Tetragonal Ga4AlP5 from first principles

The starting structure is that of GaP (F-43m), with 1/5 of the Ga replaced by Al in one ordered arrangement.

How was it computed?
PBE: plane-wave DFT (VASP), gave the structure
HSE06@PBE: hybrid DFT (GPAW), at the PBE geometry
PET-OMAD-S: machine-learned potential, relaxed for itself

Computing times, on virtual CPUs of a shared server
Method | k-points | One run
PBE (VASP) | 5×5×5 | not given
r2SCAN (GPAW) | 5×5×5 | 2 min on 2 CPUs
HSE06@PBE (GPAW) | 3×3×3 | 63 s on 2 CPUs
PET-OMAD-S | n/a | under 1 s on 1 CPU
One run is the wall time to compute the 10-atom cell from scratch, at fixed geometry with those k-points, plus any analysis of its bands, orbitals and charges, which differs between methods.

The HSE06@PBE k-mesh misses a band edge, which was reached by a step of 0.20 eV along the PBE bands. The formation energy's elemental references include orthorhombic P. The hardness isn't simulated, but is estimated as 0.151 times the shear modulus, by Teter's empirical rule. In tests on known covalent crystals, that was typically within 20% of the measured hardness, and at times 50% off. It leaves out the hardening of real samples by alloying, dopants and other defects.

Where are the atoms?
Tetragonal, I-4 (No. 82), with a = 8.704 Å, c = 5.505 Å
Al 2d (1/2, 0, 1/4)
P 8g (0.700, 0.100, 0.000), 2b (0, 0, 1/2)
Ga 8g (0.300, 0.400, 0.250)

Al has 4 P at 2.38 Å; Ga has 4 P at 2.38 to 2.39 Å.

What is known of its stability?
At 0 K, PBE finds no imaginary vibration at the zone centre.

What does the calculation predict?
Property | Method and value
Band gap (eV) | PBE gives 1.67, HSE06@PBE gives 2.36
Formation energy (eV/atom) | PBE gives −0.463, PET-OMAD-S gives −0.434
Volume per atom (Å³) | PBE gives 20.85, PET-OMAD-S gives 20.18
Bulk modulus (GPa) | PBE gives 78, PET-OMAD-S gives 79
Vickers hardness estimate (GPa) | PBE gives 7.6, PET-OMAD-S gives 6.7

In PBE the gap is indirect; the valence edge is mainly P p.